Tetragonal Eu2Ni2In from first principles

The starting structure is that of La2Ni2In (Pbam), with La replaced by Eu.

Method
VASP relaxed the atoms and the lattice in PBE+U, with PBE PAW potentials (Ni_pv, In_d, Eu), a 520 eV cutoff, Gaussian smearing of 0.1 eV, U = 6 eV on Eu f and 4×4×7 k-points along the computed cell's own vectors. The spins are collinear and spin–orbit coupling is left out, so no moment has an orbital part. An atom's moment is the part within a sphere round it, so the atoms' moments needn't add up to the cell's. In a test, a search of spin orders like the one below ended with antiparallel spins for three in four known antiferromagnets, and with parallel ones for seven in eight ferromagnets.

Computing times, on virtual CPUs of a shared server
Method | k-points | Work | Runs | Total CPU time
PBE+U (VASP) | 4×4×7 | 1 cell of 10 atoms, relaxed | 6 | 49 h
A total includes any relaxation, mostly from another method's geometry, and further runs for band edges, spin states, other properties or references, whose cells and meshes can differ.

The PBE+U formation energy is against the pure elements, each relaxed by the same method, and has no fitted corrections. In a test on known compounds, such values lay typically 0.05 eV per atom from measured enthalpies, and over 0.18 in one case of ten. It doesn't show whether the crystal is stable against other compounds.

Structure
The crystal is tetragonal (P4/mbm). Its 10-atom cell in JSON:
{"lattice_angstrom": [[7.3002, 0.0, 0.0], [0.0, 7.3002, 0.0], [0.0, 0.0, 4.2904]], "species": ["Ni", "Ni", "Ni", "Ni", "In", "In", "Eu", "Eu", "Eu", "Eu"], "fractional": [[0.1159, 0.3841, 0.0], [0.8841, 0.6159, 0.0], [0.3841, 0.8841, 0.0], [0.6159, 0.1159, 0.0], [0.5, 0.5, 0.0], [0.0, 0.0, 0.0], [0.6773, 0.8227, 0.5], [0.3227, 0.1773, 0.5], [0.8227, 0.3227, 0.5], [0.1773, 0.6773, 0.5]]}

Spin moments in μB, in the same order of atoms:
PBE+U: −0.17 −0.17 −0.17 −0.17 0.00 0.00 6.73 6.73 6.73 6.73

Results
Net spin moment of the 10-atom cell: PBE+U gives 28.09 μB
Formation energy: PBE+U gives −0.181 eV/atom
Volume: PBE+U gives 22.86 Å³ per atom

In PBE+U the state given has antiparallel spins that don't cancel, and no gap or one of under 0.1 eV. Its spins started with sizes of 1.5 μB on Ni and 7 μB on Eu. The crystal was first relaxed from a start with the spin of Eu opposed to those of the 3d metals, and two other patterns of signs were then tried at that geometry. The first state is the one given. The nearest other had antiparallel spins that cancel, and lay 13 meV per atom of Eu above it. An order that wasn't tried may lie lower. The relaxation kept the symmetry of the atoms and their starting spins. Any distortions of under 0.02 Å were then averaged out. The crystal started in the space group Pbam and ended in P4/mbm.